Trigonal RbCrTe2O8 from first principles

RbCrTe2O8 was built from KCrS2O8 (P-3) by replacing K by Rb, then replacing S by Te.

How was it computed?
Structure relaxed by HSE06 in the program VASP. Relaxed separately: r2SCAN (VASP).

Computing times, on virtual CPUs of a shared Intel Xeon server
Method | k-points | One run
HSE06 (VASP) | 3×3×2 | not given
r2SCAN (VASP) | 6×6×3 | not given
r2SCAN+SOC (VASP) | 6×6×3 | not given
LC-ωPBE (VASP) | 4×4×2 | not given
PBEsol+DMFT (w2dynamics) | 8×8×4 | 9.7 min on 8 CPUs
One run is the wall time to compute the 12-atom cell from scratch, at fixed geometry with those k-points, plus any analysis of its bands, orbitals and charges, which differs between methods. Semilocal runs correct the energies, forces and stresses of HSE06 (VASP) for a coarse k-mesh, and a single run's time leaves them out. DMFT's k-points and times are for primitive cells, which can have fewer atoms, and one run covers its bands and all the iterations of its loop.

Spin-orbit coupling is left out of the properties listed below, though the crystal holds Te. The HSE06 k-mesh is coarse, which can put its gap about 0.05 eV off. The spins were started parallel, and another order may lie lower.

Where are the atoms?
The crystal is trigonal (P-3). Its primitive cell in POSCAR format:
RbCrTe2O8
1.0
0 4.492 2.5935
0 -4.492 2.5935
9.1013 0 0
O Te Rb Cr
8 2 1 1
Direct
0.3333 0.6667 0.1138
0.6667 0.3333 0.8862
0.0209 0.3153 0.3715
0.9791 0.6847 0.6285
0.6847 0.7056 0.3715
0.3153 0.2944 0.6285
0.2944 0.9791 0.3715
0.7056 0.0209 0.6285
0.3333 0.6667 0.3103
0.6667 0.3333 0.6897
0 0 0
0 0 0.5

What is known of its stability?
At 0 K, the machine-learned potential PET-OMat-S finds a vibration that is very soft or unstable.

What does the calculation predict?
Band gap (eV): HSE06 gives 3.64, r2SCAN gives 1.67
Formation energy (eV/atom): HSE06 gives −1.290, r2SCAN gives −1.390
Spin moment per atom (μB): HSE06 gives 0.25, r2SCAN gives 0.25
Volume per atom (Å³): HSE06 gives 17.67, r2SCAN gives 16.83

In HSE06 the conduction edge is mainly O p and Te s. LC-ωPBE typically makes a semiconductor's gap 4.5 eV too wide. The hybrid LC-ωPBE in the program VASP disagrees on the band gap, giving 9.32 eV. PBEsol in the program VASP disagrees on the band gap, giving 0.23 eV. mBJ in the program VASP has no result, as it failed a test of convergence. The Bethe-Salpeter method HSE06+BSE in the program VASP has no result, as it failed a test of convergence. Dynamical mean-field theory (PBEsol+DMFT in w2dynamics; U = 5.7 eV and J = 0.7 eV on Cr d; a static U of 8 eV on O p and 2 eV on Te p) describes the paramagnet at 600 K. Such results depend on U and J, and a gap is typically 0.6 eV off. The paramagnet is an insulator, whose states are 78% Cr d just below the gap and 46% just above. It has a gap of about 2.2 eV and unscreened d moments of up to 2.9 μB.